Relaxed structures: BaSr2Ca4

One point defect at a time was put into BaSr2Ca4: Ba-on-Ca antisite (next to 3 Ba, 6 Ca and 3 Sr); Ba vacancy; Sr-on-Ba antisite. The perfect cell has 28 atoms. Its lattice was held, and the atoms relaxed.

BaSr2Ca4 (P3m1), relaxed in PBEsol:
{"group": "P3m1", "cell": {"a": 4.013, "c": 23.015}, "sites": [["Ba", "1a", 0, 0, 0.9999], ["Ca", "1b", "1/3", "2/3", 0.2797], ["Ca", "1b", "1/3", "2/3", 0.5657], ["Ca", "1c", "2/3", "1/3", 0.146], ["Ca", "1c", "2/3", "1/3", 0.8525], ["Sr", "1a", 0, 0, 0.4224], ["Sr", "1a", 0, 0, 0.709]]}

A neutral Ba-on-Ca antisite (next to 3 Ba, 6 Ca and 3 Sr) in BaSr2Ca4 (P3m1), 28-atom cell, relaxed in r2SCAN (doubtful: the cell, or its vacuum, may be too small for this result):
{"group": "P3m1", "cell": {"a": 8.204, "c": 23.835}, "sites": [["Ba", "1a", 0, 0, 0.1472], ["Ba", "1b", "1/3", "2/3", 0.0007], ["Ba", "3d", 0.3366, 0.1683, 0.9971], ["Ca", "1a", 0, 0, 0.8519], ["Ca", "1c", "2/3", "1/3", 0.4362], ["Ca", "1c", "2/3", "1/3", 0.7195], ["Ca", "3d", 0.0005, 0.5003, 0.8521], ["Ca", "3d", 0.1666, 0.3333, 0.7198], ["Ca", "3d", 0.1677, 0.3354, 0.4354], ["Ca", "3d", 0.5005, 0.0011, 0.1485], ["Sr", "1b", "1/3", "2/3", 0.2905], ["Sr", "1b", "1/3", "2/3", 0.5785], ["Sr", "3d", 0.3334, 0.1667, 0.5781], ["Sr", "3d", 0.3362, 0.1681, 0.2941]]}

A neutral Ba-on-Ca antisite (next to 3 Ba, 6 Ca and 3 Sr) in BaSr2Ca4 (P3m1), 28-atom cell, relaxed in PBEsol (doubtful: the cell, or its vacuum, may be too small for this result):
{"group": "P3m1", "cell": {"a": 8.026, "c": 23.015}, "sites": [["Ba", "1a", 0, 0, 0.1473], ["Ba", "1b", "1/3", "2/3", 0.9996], ["Ba", "3d", 0.3355, 0.1677, 0.9983], ["Ca", "1a", 0, 0, 0.8535], ["Ca", "1c", "2/3", "1/3", 0.4354], ["Ca", "1c", "2/3", "1/3", 0.7198], ["Ca", "3d", 0.1665, 0.333, 0.7201], ["Ca", "3d", 0.1673, 0.3347, 0.435], ["Ca", "3d", 0.5001, 0.0002, 0.8532], ["Ca", "3d", 0.5001, 0.0002, 0.1474], ["Sr", "1b", "1/3", "2/3", 0.2906], ["Sr", "1b", "1/3", "2/3", 0.5783], ["Sr", "3d", 0.3332, 0.1666, 0.5778], ["Sr", "3d", 0.3356, 0.1678, 0.2933]]}

A neutral Ba vacancy in BaSr2Ca4 (P3m1), 28-atom cell, relaxed in r2SCAN (doubtful: the cell, or its vacuum, may be too small for this result):
{"group": "P3m1", "cell": {"a": 8.204, "c": 23.835}, "sites": [["Ba", "3d", 0.5009, 0.0018, 0.0003], ["Ca", "1b", "1/3", "2/3", 0.4345], ["Ca", "1b", "1/3", "2/3", 0.7205], ["Ca", "1c", "2/3", "1/3", 0.1498], ["Ca", "1c", "2/3", "1/3", 0.8519], ["Ca", "3d", 0.1662, 0.3325, 0.8541], ["Ca", "3d", 0.168, 0.3359, 0.1473], ["Ca", "3d", 0.3311, 0.1656, 0.7205], ["Ca", "3d", 0.3326, 0.1663, 0.4343], ["Sr", "1a", 0, 0, 0.2897], ["Sr", "1a", 0, 0, 0.5776], ["Sr", "3d", 0.0004, 0.5002, 0.5777], ["Sr", "3d", 0.0009, 0.5005, 0.2909]]}

A neutral Ba vacancy in BaSr2Ca4 (P3m1), 28-atom cell, relaxed in PBEsol (doubtful: the cell, or its vacuum, may be too small for this result):
{"group": "P3m1", "cell": {"a": 8.026, "c": 23.015}, "sites": [["Ba", "3d", 0.5008, 0.0015, 0.0005], ["Ca", "1b", "1/3", "2/3", 0.4341], ["Ca", "1b", "1/3", "2/3", 0.721], ["Ca", "1c", "2/3", "1/3", 0.1492], ["Ca", "1c", "2/3", "1/3", 0.8528], ["Ca", "3d", 0.1661, 0.3322, 0.8555], ["Ca", "3d", 0.1676, 0.3353, 0.1461], ["Ca", "3d", 0.3313, 0.1657, 0.7209], ["Ca", "3d", 0.3331, 0.1665, 0.434], ["Sr", "1a", 0, 0, 0.2894], ["Sr", "1a", 0, 0, 0.5777], ["Sr", "3d", 0.0004, 0.5002, 0.5777], ["Sr", "3d", 0.0009, 0.5005, 0.2904]]}

A neutral Sr-on-Ba antisite in BaSr2Ca4 (P3m1), 28-atom cell, relaxed in r2SCAN (doubtful: the cell, or its vacuum, may be too small for this result):
{"group": "P3m1", "cell": {"a": 8.204, "c": 23.835}, "sites": [["Ba", "3d", 0.5001, 0.0002, 0.9998], ["Ca", "1b", "1/3", "2/3", 0.4344], ["Ca", "1b", "1/3", "2/3", 0.7211], ["Ca", "1c", "2/3", "1/3", 0.1486], ["Ca", "1c", "2/3", "1/3", 0.8525], ["Ca", "3d", 0.1656, 0.3313, 0.8544], ["Ca", "3d", 0.166, 0.3319, 0.1469], ["Ca", "3d", 0.3324, 0.1662, 0.7204], ["Ca", "3d", 0.3334, 0.1667, 0.4344], ["Sr", "1a", 0, 0, 0.2908], ["Sr", "1a", 0, 0, 0.5778], ["Sr", "1a", 0, 0, 0.9998], ["Sr", "3d", 0.0001, 0.5001, 0.2907], ["Sr", "3d", 0.0003, 0.5001, 0.5782]]}

A neutral Sr-on-Ba antisite in BaSr2Ca4 (P3m1), 28-atom cell, relaxed in PBEsol (doubtful: the cell, or its vacuum, may be too small for this result):
{"group": "P3m1", "cell": {"a": 8.026, "c": 23.015}, "sites": [["Ba", "3d", 0.3334, 0.1667, 0.0002], ["Ca", "1a", 0, 0, 0.1476], ["Ca", "1a", 0, 0, 0.8539], ["Ca", "1c", "2/3", "1/3", 0.434], ["Ca", "1c", "2/3", "1/3", 0.7209], ["Ca", "3d", 0.0013, 0.5007, 0.1465], ["Ca", "3d", 0.0014, 0.5007, 0.855], ["Ca", "3d", 0.1666, 0.3333, 0.4342], ["Ca", "3d", 0.167, 0.3339, 0.7207], ["Sr", "1b", "1/3", "2/3", 0.0001], ["Sr", "1b", "1/3", "2/3", 0.2908], ["Sr", "1b", "1/3", "2/3", 0.5778], ["Sr", "3d", 0.3333, 0.1667, 0.2904], ["Sr", "3d", 0.3335, 0.1668, 0.5778]]}
